Relaxed structures: SnGeO4

Films of SnGeO4 with (001) faces were cut to different thicknesses. Each has the bulk's composition, and bare surfaces. Indices refer to the conventional cell of the ordered crystal (P21/c). The in-plane lattice was held at the bulk's, and all atoms relaxed.

The (001) surface of SnGeO4 (P21/c), 4.9 Å film, relaxed in PBEsol (Quantum ESPRESSO):
12
Lattice="4.9086 0 0 0 4.9135 0 0 0 17.2941" pbc="T T F"
O 3.93 1.535 6.475
O 3.109 4.063 6.751
Ge 4.392 0.14 7.475
Sn 2.46 2.384 7.558
O 1.221 0.772 7.844
O 0.534 3.39 8.245
O 3.648 0.933 9.049
O 2.962 3.228 9.45
Sn 1.723 4.841 9.736
Ge 4.699 2.596 9.819
O 1.073 1.606 10.543
O 0.253 3.992 10.819

The (001) surface of SnGeO4 (P21/c), 7.4 Å film, relaxed in PBEsol (Quantum ESPRESSO):
18
Lattice="4.9086 0 0 0 4.9135 0 0 0 19.7566" pbc="T T F"
O 4.06 1.311 6.485
O 3.114 3.925 6.636
Sn 2.496 2.233 7.419
Ge 4.474 4.803 7.5
O 1.318 0.657 7.977
O 0.408 3.273 8.261
O 3.755 0.831 9.023
O 2.907 3.175 9.273
Sn 2.019 0 9.878
Ge 4.473 2.457 9.878
O 1.131 1.739 10.483
O 0.282 4.082 10.734
O 3.63 1.64 11.496
O 2.72 4.256 11.78
Ge 4.472 0.111 12.256
Sn 1.541 2.68 12.337
O 0.923 0.989 13.121
O 4.886 3.602 13.271

The (001) surface of SnGeO4 (P21/c), 9.8 Å film, relaxed in PBEsol (Quantum ESPRESSO):
24
Lattice="4.9086 0 0 0 4.9135 0 0 0 22.2191" pbc="T T F"
O 4.133 1.396 6.442
O 3.191 4 6.638
Sn 2.615 2.293 7.425
Ge 4.512 4.91 7.502
O 1.342 0.787 7.929
O 0.505 3.437 8.353
O 3.757 0.921 8.992
O 2.966 3.243 9.249
Sn 1.912 4.893 9.791
Ge 4.534 2.56 9.926
O 1.195 1.788 10.524
O 0.201 4.166 10.778
O 3.692 1.709 11.441
O 2.698 4.245 11.695
Ge 4.267 0.103 12.293
Sn 1.981 2.437 12.428
O 0.926 0.786 12.97
O 0.136 3.378 13.227
O 3.387 0.98 13.866
O 2.55 3.243 14.29
Ge 4.289 2.453 14.717
Sn 1.277 4.749 14.794
O 0.701 1.544 15.581
O 4.668 3.853 15.777
